NbWSe2Te2 (P-6m2)

This crystal was derived from TaWSe2Te2 (P-6m2; itself made from WSe2 by substitution) by replacing Ta by Nb.

rev-vdW-DF2: plane-wave DFT (VASP), gave the structure

Computing times, on virtual CPUs of a shared server
Method | k-points | One run
rev-vdW-DF2 (VASP) | 12×12×3 | 1.9 min on 2 CPUs
One run is the wall time to compute the 6-atom cell from scratch, at fixed geometry with those k-points, plus any analysis of its bands, orbitals and charges, which differs between methods.

The density of states is a broadened average over interpolated bands, and can be 20% or more from the value at the Fermi level itself.

The crystal is hexagonal (P-6m2). Its primitive cell in fractional coordinates:
a, b, c = 3.494, 3.494, 13.321 Å; α, β, γ = 90°, 90°, 120°
Se 0.3333 0.6667 0.6251
Se 0.3333 0.6667 0.3749
Te 0.6667 0.3333 0.1382
Te 0.6667 0.3333 0.8618
Nb 0.6667 0.3333 0.5
W 0.3333 0.6667 0

Method | Formation energy (eV/atom) | Volume per atom (Å³) | Density of states at E_F (states/eV per atom)
rev-vdW-DF2 | −0.467 | 23.47 | 0.59

It has no band gap in rev-vdW-DF2.